AsP3Se6 (Cm)

AsP3Se6 was modelled from Bi2Se3 (C2/m) by replacing Bi by P, then replacing 25% of the P by As in an ordered pattern.

How was it computed?
The geometry is from HSE06+D3 (VASP, 370 eV cutoff) under symmetry constraints. Values from r2SCAN+D3(BJ) (VASP) and the machine-learned potential PET-OMat-S+D3(BJ) follow a separate relaxation.

Computing times, on virtual CPUs of a shared AMD EPYC server
Method | k-points | One run
HSE06+D3 (VASP) | 4×4×2 | 8.5 min on 16 CPUs
r2SCAN+D3(BJ) (VASP) | 8×8×3 | 7.2 min on 2 CPUs
PET-OMat-S+D3(BJ) | n/a | under 1 s on 1 CPU
One run is the wall time to compute the 10-atom cell from scratch, at fixed geometry with those k-points, plus any analysis of its bands, orbitals and charges, which differs between methods. Semilocal runs correct the energies, forces and stresses of HSE06+D3 (VASP) for a coarse k-mesh, and a single run's time leaves them out.

A machine-learned potential finds that this structure, once disturbed, distorts and gains at least 6 meV per atom. The formation energy's elemental references include orthorhombic P. HSE06+D3 (VASP): In tests on layered crystals, this functional mostly had a layer's own lattice within 1%, but put the layers 2 to 3% too far apart. The HSE06+D3 k-mesh is coarse, which can put its gap about 0.05 eV off.

Where are the atoms?
Monoclinic, Cm (No. 8), with a = 13.038 Å, b = 3.572 Å, c = 10.606 Å, β = 110.9°
Se 2a (0.8889, 0, 0.8025), 2a (0.1055, 0, 0.1943), 2a (0.6335, 0, 0.4901), 2a (0.3623, 0, 0.5068), 2a (0.6459, 0, 0.8769), 2a (0.3616, 0, 0.1339)
As 2a (0.0444, 0, 0.7281)
P 2a (0.9611, 0, 0.2683), 2a (0.7245, 0, 0.3473), 2a (0.2722, 0, 0.6517)

As has 3 Se at 2.42 to 2.44 Å.

What does the calculation predict?
Property | HSE06+D3 | r2SCAN+D3(BJ) | PET-OMat-S+D3(BJ)
Band gap (eV) | 1.03 | 0.55 | n/a
Formation energy (eV/atom) | n/a | 0.006 | −0.006
Volume per atom (Å³) | 23.07 | 22.90 | 21.86
Harmonic-mean electron mass (m_e) | n/a | 0.153 | n/a

In HSE06+D3 the gap is indirect.

What is known of its stability?
At 0 K, PET-OMat-S+D3(BJ) finds it unstable, with imaginary vibration at the zone centre (down to 28i cm⁻¹).